Computed properties of Sr2CuAuIn4 (Amm2)

Sr2CuAuIn4 was modelled from Sr2PdAuIn4 (Amm2) by replacing Pd by Cu.

Structure relaxed by r2SCAN in our DFT code. Relaxed separately: the hybrid HSE06 (our DFT code), PBEsol (our DFT code) and the machine-learned potential MACE-MPA-0.

Computing times, on virtual CPUs of a shared AMD EPYC server
Method | k-points | One run
r2SCAN (our DFT code) | 5×8×8 | 2.3 min on 1 CPU
r2SCAN (GPAW) | 5×8×8 | not given
PBEsol (our DFT code) | 5×8×8 | 84 s on 1 CPU
r2SCAN+rVV10 (our DFT code) | 5×8×8 | 75 s on 1 CPU
HSE06 (our DFT code) | 4×7×7 | 80 s on 6 CPUs
HISS (our DFT code) | 4×7×7 | 82 s on 6 CPUs
MACE-MPA-0 | n/a | under 1 s on 1 CPU
One run is the wall time to compute the 8-atom cell from scratch, at fixed geometry with those k-points, plus any analysis of its bands, orbitals and charges, which differs between methods.

HSE06 tends to make a metal's bands too wide and its moments too large, so a GGA is often nearer to measurement. The density of states is a broadened average over interpolated bands, and can be 20% or more from the value at the Fermi level itself.

Method | Formation energy (eV/atom) | Volume per atom (Å³) | Bulk modulus (GPa) | Density of states at E_F (states/eV per atom)
r2SCAN | −0.505 | 25.18 | n/a | 0.39
HSE06 | −0.465 | 25.43 | n/a | 0.29
PBEsol | −0.442 | 24.25 | n/a | 0.41
MACE-MPA-0 | −0.422 | 25.72 | 40 | n/a

It has no band gap in r2SCAN. It has none in HSE06 or HISS either. With 6×11×11 k-points in place of 5×8×8, r2SCAN gives a density of states at E_F of 0.34 states/eV per atom.

At 0 K, MACE-MPA-0 finds no imaginary vibration in a supercell of 64 atoms.

The crystal is orthorhombic (Amm2). Its primitive cell in POSCAR format:
Sr2CuAuIn4
1.0
7.7682 0 0
0 2.265 5.7253
0 -2.265 5.7253
Sr Cu In Au
2 1 4 1
Direct
0 0.0016 0.0016
0.5 0.1244 0.1244
0 0.2824 0.2824
0.1892 0.7114 0.7114
0.8108 0.7114 0.7114
0.2964 0.4102 0.4102
0.7036 0.4102 0.4102
0.5 0.8434 0.8434